SnWSSe3 (Pm)

SnWSSe3 was built from SnMoSSe3 (Pm; itself made from SnSe2 by substitution) by replacing Mo by W.

How was it computed?
Our DFT code relaxed the cell in r2SCAN+rVV10, with our DFT code's soft PAW datasets, plane waves to 500 eV, Gaussian smearing of 0.1 eV. A copy was also relaxed with rVV10 (our DFT code).

Computing times, on virtual CPUs of a shared AMD EPYC server
Method | k-points | One run
r2SCAN+rVV10 (our DFT code) | 6×10×5 | 2.4 min on 1 CPU
r2SCAN+rVV10 (VASP) | 6×10×5 | not given
rVV10 (our DFT code) | 6×10×5 | 88 s on 1 CPU
MS-PBEl (VASP) | 6×10×5 | not given
r2SCAN+SOC (VASP) | 6×10×5 | not given
r2SCAN+rVV10 (VASP, second run) | 6×10×5 | not given
HSE06 (our DFT code) | 5×8×4 | 4.5 min on 2 CPUs
One run is the wall time to compute the 6-atom cell from scratch, at fixed geometry with those k-points, plus any analysis of its bands, orbitals and charges, which differs between methods.

A machine-learned potential finds that this structure, once disturbed, distorts and gains at least 33 meV per atom. The formation energy's elemental references include the S8 molecule. The density of states is a broadened average over interpolated bands, and can be 20% or more from the value at the Fermi level itself.

Where are the atoms?
data_SnWSSe3
_symmetry_space_group_name_H-M 'Pm'
_symmetry_Int_Tables_number 6
_cell_length_a 5.885
_cell_length_b 3.578
_cell_length_c 6.773
_cell_angle_alpha 90
_cell_angle_beta 91.93
_cell_angle_gamma 90
loop_
_atom_site_label
_atom_site_fract_x
_atom_site_fract_y
_atom_site_fract_z
S1 0.7625 0.5 0.2015
Se1 0.2572 0.5 0.7978
Se2 0.7412 0 0.6561
Se3 0.2474 0 0.3563
W1 0.9703 0.5 0.488
Sn1 0.0214 0 0.0002

What does the calculation predict?
Method | Formation energy (eV/atom) | Volume per atom (Å³) | Density of states at E_F (states/eV per atom)
r2SCAN+rVV10 | −0.393 | 23.75 | 0.23
rVV10 | −0.324 | 24.89 | 0.23

It has no band gap in r2SCAN+rVV10, and the states at the Fermi level are mainly W d and Se p. It has none in HSE06 either.